Relaxed structures: BaPdP

In BaPdP, one P atom in 16 was replaced by B or S. All runs used one cell of 48 atoms, in which the atoms and the lattice relaxed.

BaPdP (P213), relaxed in r2SCAN:
{"group": "P2_13", "cell": {"a": 6.6}, "sites": [["Ba", "4a", 0.1386, 0.8614, 0.3614], ["P", "4a", 0.0826, 0.4174, 0.5826], ["Pd", "4a", 0.151, 0.651, 0.849]]}

BaPdP (P213), relaxed in PBEsol:
{"group": "P2_13", "cell": {"a": 6.521}, "sites": [["Ba", "4a", 0.1393, 0.8607, 0.3607], ["P", "4a", 0.0822, 0.4178, 0.5822], ["Pd", "4a", 0.1514, 0.6514, 0.8486]]}

BaPdP (P213), relaxed in HSE03:
{"group": "P2_13", "cell": {"a": 6.592}, "sites": [["Ba", "4a", 0.1404, 0.8596, 0.3596], ["P", "4a", 0.0824, 0.4176, 0.5824], ["Pd", "4a", 0.151, 0.651, 0.849]]}

BaPdP (P213), relaxed in HSE06:
{"group": "P2_13", "cell": {"a": 6.587}, "sites": [["Ba", "4a", 0.1403, 0.8597, 0.3597], ["P", "4a", 0.0825, 0.4175, 0.5825], ["Pd", "4a", 0.1509, 0.6509, 0.8491]]}

B substituting for P in BaPdP (P213), 1 in 16, relaxed in r2SCAN:
{"group": "R3", "cell": {"a": 18.561, "c": 11.463}, "sites": [["B", "3a", 0, 0, 0.8457], ["Ba", "3a", 0, 0, 0.1204], ["Ba", "9b", 0.0047, 0.1283, 0.6275], ["Ba", "9b", 0.0106, 0.632, 0.6302], ["Ba", "9b", 0.04, 0.2146, 0.9617], ["Ba", "9b", 0.1672, 0.8322, 0.4462], ["Ba", "9b", 0.1757, 0.4626, 0.9614], ["P", "9b", 0.0263, 0.3056, 0.7212], ["P", "9b", 0.028, 0.8113, 0.7259], ["P", "9b", 0.0292, 0.8898, 0.3887], ["P", "9b", 0.1649, 0.831, 0.1663], ["P", "9b", 0.1907, 0.1346, 0.0521], ["Pd", "3a", 0, 0, 0.4031], ["Pd", "9b", 0.0495, 0.8501, 0.1994], ["Pd", "9b", 0.0516, 0.3508, 0.1988], ["Pd", "9b", 0.1194, 0.1029, 0.8646], ["Pd", "9b", 0.1479, 0.697, 0.2], ["Pd", "9b", 0.1665, 0.3333, 0.733]]}

B substituting for P in BaPdP (P213), 1 in 16, relaxed in PBEsol:
{"group": "R3", "cell": {"a": 18.335, "c": 11.315}, "sites": [["B", "3a", 0, 0, 0.8454], ["Ba", "3a", 0, 0, 0.119], ["Ba", "9b", 0.005, 0.1282, 0.628], ["Ba", "9b", 0.0107, 0.6319, 0.6304], ["Ba", "9b", 0.0398, 0.2148, 0.9617], ["Ba", "9b", 0.1674, 0.8323, 0.4455], ["Ba", "9b", 0.1762, 0.4629, 0.9618], ["P", "9b", 0.0268, 0.3055, 0.7211], ["P", "9b", 0.028, 0.811, 0.7264], ["P", "9b", 0.0295, 0.8898, 0.3888], ["P", "9b", 0.165, 0.831, 0.1659], ["P", "9b", 0.1909, 0.1348, 0.0518], ["Pd", "3a", 0, 0, 0.4033], ["Pd", "9b", 0.0494, 0.8503, 0.199], ["Pd", "9b", 0.0516, 0.351, 0.1986], ["Pd", "9b", 0.1206, 0.1037, 0.8647], ["Pd", "9b", 0.1474, 0.6967, 0.2004], ["Pd", "9b", 0.1666, 0.8331, 0.7333]]}

B substituting for P in BaPdP (P213), 1 in 16, relaxed in HSE06:
{"group": "R3", "cell": {"a": 18.518, "c": 11.448}, "sites": [["B", "3a", 0, 0, 0.8465], ["Ba", "3a", 0, 0, 0.1205], ["Ba", "9b", 0.0056, 0.1293, 0.6274], ["Ba", "9b", 0.0124, 0.633, 0.631], ["Ba", "9b", 0.0395, 0.2155, 0.9624], ["Ba", "9b", 0.167, 0.8319, 0.4443], ["Ba", "9b", 0.1767, 0.4631, 0.9617], ["P", "9b", 0.0258, 0.3053, 0.7211], ["P", "9b", 0.028, 0.8117, 0.7258], ["P", "9b", 0.0291, 0.8902, 0.3886], ["P", "9b", 0.1648, 0.8308, 0.166], ["P", "9b", 0.1903, 0.1336, 0.0524], ["Pd", "3a", 0, 0, 0.4032], ["Pd", "9b", 0.0002, 0.4996, 0.3994], ["Pd", "9b", 0.0494, 0.8501, 0.1998], ["Pd", "9b", 0.0517, 0.3507, 0.1986], ["Pd", "9b", 0.1188, 0.1025, 0.8649], ["Pd", "9b", 0.1481, 0.6969, 0.1997]]}

S substituting for P in BaPdP (P213), 1 in 16, relaxed in r2SCAN:
{"group": "R3", "cell": {"a": 18.689, "c": 11.425}, "sites": [["Ba", "3a", 0, 0, 0.101], ["Ba", "9b", 0.0002, 0.5009, 0.1118], ["Ba", "9b", 0.0098, 0.6294, 0.629], ["Ba", "9b", 0.0102, 0.1296, 0.6324], ["Ba", "9b", 0.0366, 0.2135, 0.9634], ["Ba", "9b", 0.1755, 0.4635, 0.9636], ["P", "9b", 0.0006, 0.5001, 0.8325], ["P", "9b", 0.0268, 0.3043, 0.7231], ["P", "9b", 0.0278, 0.8033, 0.7193], ["P", "9b", 0.028, 0.8894, 0.3898], ["P", "9b", 0.1946, 0.1379, 0.0584], ["Pd", "3a", 0, 0, 0.4008], ["Pd", "9b", 0, 0.4994, 0.4013], ["Pd", "9b", 0.0503, 0.8509, 0.2007], ["Pd", "9b", 0.0507, 0.351, 0.1999], ["Pd", "9b", 0.1386, 0.1212, 0.8672], ["Pd", "9b", 0.1501, 0.7008, 0.1985], ["S", "3a", 0, 0, 0.8255]]}

S substituting for P in BaPdP (P213), 1 in 16, relaxed in PBEsol:
{"group": "R3", "cell": {"a": 18.454, "c": 11.285}, "sites": [["Ba", "3a", 0, 0, 0.1011], ["Ba", "9b", 0.0001, 0.5006, 0.111], ["Ba", "9b", 0.0103, 0.6298, 0.6294], ["Ba", "9b", 0.0107, 0.1298, 0.6324], ["Ba", "9b", 0.0364, 0.2138, 0.9638], ["Ba", "9b", 0.1761, 0.4637, 0.9637], ["P", "9b", 0.0005, 0.5001, 0.832], ["P", "9b", 0.0268, 0.3041, 0.7232], ["P", "9b", 0.0275, 0.8034, 0.7206], ["P", "9b", 0.0284, 0.8895, 0.3898], ["P", "9b", 0.1944, 0.1377, 0.0576], ["Pd", "3a", 0, 0, 0.4012], ["Pd", "9b", 0.0001, 0.4996, 0.4015], ["Pd", "9b", 0.0503, 0.8511, 0.2002], ["Pd", "9b", 0.0508, 0.3513, 0.1998], ["Pd", "9b", 0.1367, 0.1194, 0.8666], ["Pd", "9b", 0.1498, 0.7005, 0.1989], ["S", "3a", 0, 0, 0.8259]]}

S substituting for P in BaPdP (P213), 1 in 16, relaxed in HSE03:
{"group": "R3", "cell": {"a": 18.665, "c": 11.411}, "sites": [["Ba", "3a", 0, 0, 0.0978], ["Ba", "9b", 0.0002, 0.5009, 0.1102], ["Ba", "9b", 0.0111, 0.63, 0.6295], ["Ba", "9b", 0.0117, 0.1303, 0.6331], ["Ba", "9b", 0.0359, 0.2141, 0.9641], ["Ba", "9b", 0.1767, 0.4642, 0.9642], ["P", "9b", 0.0006, 0.5, 0.8325], ["P", "9b", 0.0267, 0.3041, 0.7235], ["P", "9b", 0.0276, 0.8028, 0.7192], ["P", "9b", 0.0281, 0.8894, 0.3898], ["P", "9b", 0.1946, 0.1378, 0.0586], ["Pd", "3a", 0, 0, 0.4006], ["Pd", "9b", 0.0503, 0.8509, 0.2007], ["Pd", "9b", 0.0508, 0.351, 0.2001], ["Pd", "9b", 0.1385, 0.1211, 0.867], ["Pd", "9b", 0.1501, 0.7009, 0.1984], ["Pd", "9b", 0.166, 0.3334, 0.7347], ["S", "3a", 0, 0, 0.8243]]}

S substituting for P in BaPdP (P213), 1 in 16, relaxed in HSE06:
{"group": "R3", "cell": {"a": 18.65, "c": 11.403}, "sites": [["Ba", "3a", 0, 0, 0.0977], ["Ba", "9b", 0.0002, 0.501, 0.1105], ["Ba", "9b", 0.0111, 0.63, 0.6295], ["Ba", "9b", 0.0117, 0.1303, 0.6331], ["Ba", "9b", 0.0359, 0.214, 0.9641], ["Ba", "9b", 0.1766, 0.4641, 0.9641], ["P", "9b", 0.0006, 0.5, 0.8327], ["P", "9b", 0.0267, 0.3041, 0.7234], ["P", "9b", 0.0276, 0.8028, 0.7191], ["P", "9b", 0.028, 0.8894, 0.3898], ["P", "9b", 0.1947, 0.1379, 0.0587], ["Pd", "3a", 0, 0, 0.4005], ["Pd", "9b", 0.0503, 0.8509, 0.2007], ["Pd", "9b", 0.0508, 0.351, 0.2001], ["Pd", "9b", 0.1385, 0.1211, 0.8671], ["Pd", "9b", 0.1502, 0.701, 0.1983], ["Pd", "9b", 0.166, 0.3334, 0.7347], ["S", "3a", 0, 0, 0.8242]]}
